Relaxed structures: Pd2Bi

Films of Pd2Bi were cut with (010) or (110) faces. Each has the bulk's composition, and bare surfaces. The in-plane lattice was held at the bulk's, and all atoms relaxed.

The (010) surface of Pd2Bi (Cmc21), 18.2 Å film, relaxed in r2SCAN:
24
Lattice="7.1357 0 0 0 3.5152 0 0 0 29.6296" pbc="T T F"
Bi 1.503 1.758 6.638
Pd 6.576 0 7.108
Pd 4.263 1.758 7.304
Pd 2.323 0 8.664
Bi 4.974 0 9.298
Pd 0.109 1.758 9.301
Pd 3.545 1.758 11.029
Bi 1.283 0 11.237
Pd 5.774 0 11.912
Pd 3.121 0 13.292
Pd 0.666 1.758 13.414
Bi 5.09 1.758 14.057
Bi 1.522 0 15.573
Pd 4.234 0 16.215
Pd 6.689 1.758 16.337
Pd 2.206 1.758 17.718
Bi 4.851 1.758 18.393
Pd 7.113 0 18.601
Pd 3.677 0 20.329
Bi 1.407 1.758 20.331
Pd 5.891 1.758 20.965
Pd 0.695 0 22.326
Pd 3.008 1.758 22.522
Bi 5.071 0 22.992

The (010) surface of Pd2Bi (Cmc21), 18.2 Å film, relaxed in PBEsol:
24
Lattice="7.1113 0 0 0 3.43 0 0 0 29.6296" pbc="T T F"
Bi 1.525 1.715 6.651
Pd 6.521 0 7.053
Pd 4.252 1.715 7.289
Pd 2.376 0 8.704
Pd 0.156 1.715 9.225
Bi 5.011 0 9.311
Pd 3.542 1.715 11.026
Bi 1.253 0 11.216
Pd 5.732 0 11.94
Pd 3.068 0 13.271
Pd 0.614 1.715 13.405
Bi 5.043 1.715 14.088
Bi 1.487 0 15.542
Pd 4.17 0 16.225
Pd 6.623 1.715 16.358
Pd 2.176 1.715 17.689
Bi 4.809 1.715 18.414
Pd 7.097 0 18.604
Bi 1.456 1.715 20.319
Pd 3.712 0 20.404
Pd 5.932 1.715 20.926
Pd 0.697 0 22.341
Pd 2.965 1.715 22.577
Bi 5.081 0 22.979

The (110) surface of Pd2Bi (Cmc21), 10.1 Å film, relaxed in r2SCAN:
36
Lattice="7.1357 0 0 0 9.2742 0 0 0 22.8134" pbc="T T F"
Bi 5.396 0.991 6.982
Bi 4.697 5.615 6.956
Pd 6.234 3.476 7.404
Pd 3.875 8.105 7.4
Bi 1.669 3.763 8.122
Bi 1.313 8.42 8.15
Pd 3.06 1.378 8.317
Pd 7.043 6.033 8.268
Pd 2.734 6.122 9.031
Pd 0.221 1.506 9.075
Pd 4.246 3.8 9.184
Pd 5.867 8.444 9.172
Pd 6.874 4.07 10.231
Pd 3.258 8.654 10.258
Bi 5.11 6.224 10.617
Bi 4.976 1.584 10.656
Pd 0.778 7.195 10.737
Pd 2.195 2.591 10.75
Pd 4.345 3.989 12.076
Pd 5.763 8.594 12.063
Bi 1.408 0.327 12.157
Bi 1.542 4.96 12.196
Pd 6.826 2.53 12.555
Pd 3.306 7.115 12.582
Pd 2.299 2.74 13.642
Pd 0.678 7.385 13.629
Pd 3.788 0.405 13.739
Pd 6.302 5.063 13.783
Pd 6.628 0.532 14.497
Pd 3.475 5.151 14.546
Bi 4.881 2.765 14.663
Bi 5.237 7.422 14.691
Pd 0.308 3.079 15.413
Pd 2.666 7.709 15.41
Bi 1.828 0.92 15.832
Bi 1.129 5.569 15.857

The (110) surface of Pd2Bi (Cmc21), 10.1 Å film, relaxed in PBEsol:
36
Lattice="7.1113 0 0 0 9.2559 0 0 0 22.8134" pbc="T T F"
Bi 5.352 0.996 7.111
Bi 4.703 5.612 7.081
Pd 6.232 3.459 7.48
Pd 3.847 8.08 7.49
Bi 1.677 3.739 8.154
Bi 1.292 8.382 8.172
Pd 7.057 5.991 8.35
Pd 3.006 1.346 8.399
Pd 2.727 6.08 9.121
Pd 0.219 1.474 9.159
Pd 4.227 3.744 9.212
Pd 5.858 8.384 9.208
Pd 6.812 4.016 10.243
Pd 3.282 8.596 10.266
Bi 4.942 1.543 10.716
Bi 5.111 6.172 10.673
Pd 0.79 7.23 10.749
Pd 2.174 2.637 10.76
Bi 1.386 0.363 12.097
Pd 4.346 3.933 12.064
Bi 1.555 4.99 12.141
Pd 5.73 8.526 12.054
Pd 6.838 2.566 12.548
Pd 3.256 7.146 12.57
Pd 2.303 2.779 13.605
Pd 0.672 7.419 13.602
Pd 3.774 0.433 13.654
Pd 6.283 5.083 13.693
Pd 6.562 0.56 14.414
Pd 3.502 5.171 14.464
Bi 4.848 2.781 14.641
Bi 5.232 7.424 14.659
Pd 0.291 3.083 15.323
Pd 2.677 7.704 15.333
Bi 1.797 0.91 15.702
Bi 1.147 5.551 15.732
